Rb4Au2HCl (P2/m)

This crystal was derived from Cs4Au2HCl (P2/m) by replacing Cs by Rb.

Method
The geometry is from HSE06 (our DFT code, 420 eV cutoff) under symmetry constraints. Single-point runs followed with MS2 (GPAW). Values from r2SCAN (our DFT code) and the machine-learned potential PET-OMat-S follow a separate relaxation.

Computing times, on virtual CPUs of a shared AMD EPYC server
Method | k-points | One run
HSE06 (our DFT code) | 3×6×3 | 81 s on 2 CPUs
r2SCAN (our DFT code) | 3×6×3 | 40 s on 1 CPU
MS2 (GPAW) | 3×6×3 | not given
LMBJ (VASP) | 3×6×3 | not given
HISS (our DFT code) | 2×3×2 | 55 s on 1 CPU
PET-OMat-S | n/a | under 1 s on 1 CPU
One run is the wall time to compute the 8-atom cell from scratch, at fixed geometry with those k-points, plus any analysis of its bands, orbitals and charges, which differs between methods. Semilocal runs correct the energies, forces and stresses of HISS (our DFT code) for a coarse k-mesh, and a single run's time leaves them out.

Structure
The crystal is monoclinic (P2/m). Its primitive cell in POSCAR format:
Rb4Au2HCl
1.0
8.2131 0 0
0 4.7438 0
-2.7273 0 7.9758
H Cl Rb Au
1 1 4 2
Direct
0 0.5 0.5
0.5 0 0.5
0.2334 0 0.7218
0.7666 0 0.2782
0.2491 0.5 0.2739
0.7509 0.5 0.7261
0 0 0
0.5 0.5 0

Stability
At 0 K, HSE06 finds no imaginary vibration at the zone centre, though PBEsol in our DFT code finds a vibration that is very soft or unstable.

Properties
Band gap (eV): HSE06 gives 3.12, r2SCAN gives 2.68, MS2 gives 2.62
Formation energy (eV/atom): HSE06 gives −0.639, r2SCAN gives −0.731, PET-OMat-S gives −0.684
Volume per atom (Å³): HSE06 gives 38.84, r2SCAN gives 37.16, PET-OMat-S gives 39.04
Bulk modulus (GPa): PET-OMat-S gives 10
Harmonic-mean electron mass (m_e): r2SCAN gives 0.536
Shear modulus (GPa): PET-OMat-S gives 6
Debye temperature from elasticity (K): PET-OMat-S gives 115

In HSE06 the gap is indirect.